Computed properties of CaMg2Ru (Cmcm)

CaMg2Ru was derived from CaMg2Ir (Cmcm) by replacing Ir by Ru.

How was it computed?
r2SCAN: meta-GGA DFT (VASP), gave the structure
HSE06: hybrid DFT (VASP), at the r2SCAN geometry
PBEsol: plane-wave DFT (VASP), relaxed for itself
SevenNet-l3i5: machine-learned potential, relaxed for itself

Computing times, on virtual CPUs of a shared Intel Xeon server
Method | k-points | One run
r2SCAN (VASP) | 10×10×5 | not given
r2SCAN (GPAW) | 10×10×5 | 9.6 min on 8 CPUs
PBEsol (VASP) | 10×10×5 | not given
HSE06 (VASP) | 8×8×4 | not given
SevenNet-l3i5 | n/a | under 1 s on 1 CPU
PBEsol+DMFT (w2dynamics) | 8×8×4 | not given
One run is the wall time to compute the 8-atom cell from scratch, at fixed geometry with those k-points, plus any analysis of its bands, orbitals and charges, which differs between methods. HSE06 (VASP) takes its exact exchange from every second k-point along each axis. DMFT's k-points and times are for primitive cells, which can have fewer atoms, and one run covers its bands and all the iterations of its loop.

HSE06 tends to make a metal's bands too wide and its moments too large, so a GGA is often nearer to measurement. The density of states is a broadened average over interpolated bands, and can be 20% or more from the value at the Fermi level itself.

What does the calculation predict?
Property | r2SCAN | HSE06 | PBEsol | SevenNet-l3i5
Formation energy (eV/atom) | 0.018 | n/a | 0.055 | −0.043
Volume per atom (Å³) | 22.08 | n/a | 21.59 | 22.56
Bulk modulus (GPa) | n/a | n/a | n/a | 45
Density of states at E_F (states/eV per atom) | 0.47 | 0.38 | 0.49 | n/a

It has no band gap in r2SCAN, and the states at the Fermi level are mainly Ru d. It has none in HSE06 either. VdW-DF2 in the program VASP disagrees on the formation energy, giving −0.185 eV/atom. Dynamical mean-field theory (PBEsol+DMFT in w2dynamics; U = 4.7 eV and J = 0.62 eV on Ru d) describes the paramagnet at 600 K. Such results depend on U and J. The paramagnet is a Fermi liquid. It has a mass enhancement of 1.2 and no large unscreened d moment.

What is known of its stability?
At 0 K, SevenNet-l3i5 finds no imaginary vibration in a supercell of 64 atoms.

Where are the atoms?
The crystal is orthorhombic, Cmcm (No. 63), with a = 4.254 Å, b = 10.302 Å, c = 8.060 Å. Its sites are Mg 8f (0, 0.6626, 0.063); Ca 4c (0, 0.0556, 3/4); Ru 4c (0, 0.2348, 1/4).